Relaxed structures: La8Ag2Al

Films of La8Ag2Al were cut with (010) or (110) faces. Each has the bulk's composition, and bare surfaces. Indices refer to the conventional cell of the ordered crystal (C2/m). The in-plane lattice was held at the bulk's, and all atoms relaxed.

The (010) surface of La8Ag2Al (C2/m), 7.7 Å film, relaxed in r2SCAN:
33
Lattice="17.6802 0.0547 0 -0.2961 7.5274 0 0 0 18.1341" pbc="T T F"
La 10.18 1.327 6.282
La 7.204 6.255 6.282
La 14.045 0.957 6.382
La 3.339 6.625 6.382
La 0.443 1.904 6.527
La 6.074 2.063 6.511
La 11.31 5.52 6.511
La 16.941 5.678 6.527
Ag 3.242 3.521 6.715
Ag 14.142 4.061 6.715
Al 8.692 3.791 7.648
Al 0 0 9.067
Ag 12.595 0.38 9.067
La 7.734 1.09 9.067
La 2.808 1.519 9.067
La 15.991 2.798 9.067
La 11.773 3.2 9.067
La 5.611 4.382 9.067
La 1.393 4.784 9.067
La 14.576 6.063 9.067
La 9.65 6.492 9.067
Ag 4.789 7.202 9.067
Al 8.692 3.791 10.487
Ag 3.242 3.521 11.419
Ag 14.142 4.061 11.419
La 0.443 1.904 11.607
La 6.074 2.063 11.623
La 11.31 5.52 11.623
La 16.941 5.678 11.607
La 14.045 0.957 11.752
La 3.339 6.625 11.752
La 10.18 1.327 11.852
La 7.204 6.255 11.852

The (010) surface of La8Ag2Al (C2/m), 7.7 Å film, relaxed in PBEsol:
33
Lattice="17.0844 -0.0024 0 -0.3104 7.5092 0 0 0 18.1341" pbc="T T F"
La 13.77 0.842 6.48
La 9.98 1.258 6.515
La 5.817 2.027 6.546
La 10.957 5.48 6.546
La 6.794 6.249 6.515
La 3.004 6.665 6.48
La 0.397 1.926 6.571
La 16.377 5.581 6.571
Ag 3.106 3.59 6.718
Ag 13.668 3.917 6.718
Al 8.387 3.753 7.628
Al 0 0 9.067
Ag 12.176 0.392 9.067
La 7.477 1.118 9.067
La 2.767 1.565 9.067
La 15.467 2.779 9.067
La 11.41 3.215 9.067
La 5.364 4.292 9.067
La 1.307 4.728 9.067
La 14.007 5.942 9.067
La 9.297 6.389 9.067
Ag 4.598 7.115 9.067
Al 8.387 3.753 10.506
Ag 3.106 3.59 11.416
Ag 13.668 3.917 11.416
La 9.98 1.258 11.619
La 0.397 1.926 11.563
La 5.817 2.027 11.588
La 10.957 5.48 11.588
La 16.377 5.581 11.563
La 6.794 6.249 11.619
La 13.77 0.842 11.654
La 3.004 6.665 11.654
